Relaxed structures: WMoAl10

The amount of Pb in WMoAl10 was varied, by putting it in place of one Al atom (site 1 of 5) in cells of 36 and 12 atoms. In each cell the atoms and the lattice relaxed.

WMoAl10 (P312), relaxed in PBE (GPAW):
{"group": "P312", "cell": {"a": 4.916, "c": 8.886}, "sites": [["Al", "1a", 0, 0, 0], ["Al", "1b", 0, 0, 0.5], ["Al", "1d", "1/3", "2/3", 0.5], ["Al", "1e", "2/3", "1/3", 0], ["Al", "6l", 0.3388, 0.0003, 0.2496], ["Mo", "1c", "1/3", "2/3", 0], ["W", "1f", "2/3", "1/3", 0.5]]}

Pb substituting for Al (site 1 of 5) in WMoAl10 (P312), 3.33% Pb, relaxed in PBE (GPAW):
36
Lattice="-7.4273 4.2971 -0.002 -7.4269 -4.2963 0.0002 4.9525 -0.0027 8.9375" pbc="T T T"
Mo -2.479 -1.435 0
Al -4.969 0.013 0.025
Al -7.418 1.424 0.009
Al -4.981 -2.789 0.054
Al -9.836 0.015 0.122
Mo -4.982 2.817 0.054
Al -8.286 -2.85 2.195
Al -10.755 -1.467 2.248
Al -5.809 -1.458 2.248
Al -13.17 0.003 2.233
Al -3.249 0.009 2.192
Al -10.753 1.469 2.247
Al -5.805 1.467 2.243
Al -8.271 2.838 2.196
Al -8.203 -0.007 2.264
Al -7.46 -1.515 4.424
Al -2.463 -1.427 4.445
Al -4.88 -0.013 4.363
Al -0.015 -0.013 4.424
W -7.456 1.484 4.418
W -4.952 -2.871 4.471
Al -9.899 -0.002 4.477
W -2.483 1.424 4.462
Al -4.961 2.857 4.479
Al -1.672 -2.798 6.687
Al -4.051 -1.505 6.687
Al 0.831 -1.384 6.697
Pb -6.58 -0.007 6.713
Al -1.69 0 6.7
Al 3.269 -0.001 6.711
Al 0.835 1.371 6.712
Al -4.053 1.5 6.722
Al -1.68 2.795 6.725
Al -4.963 -2.847 8.926
Mo -2.481 -1.423 8.935
Al -9.889 0.001 8.928

Pb substituting for Al (site 1 of 5) in WMoAl10 (P312), 10% Pb, relaxed in PBE (GPAW):
12
Lattice="5.0323 -0.0008 0.0032 -2.5169 4.3821 -0.003 0.0059 -0.0032 9.0272" pbc="T T T"
Al 2.48 1.57 0.046
Mo -0.048 2.87 0.06
Al 0.078 0.04 0.152
Al 1.775 0.001 2.254
Al 4.128 1.498 2.251
Al 1.615 2.88 2.255
Al -2.45 4.347 4.362
W 2.473 1.506 4.454
Al -0.033 2.82 4.465
Al 0.87 1.482 6.779
Al -1.653 2.885 6.759
Pb 0.851 4.376 6.784
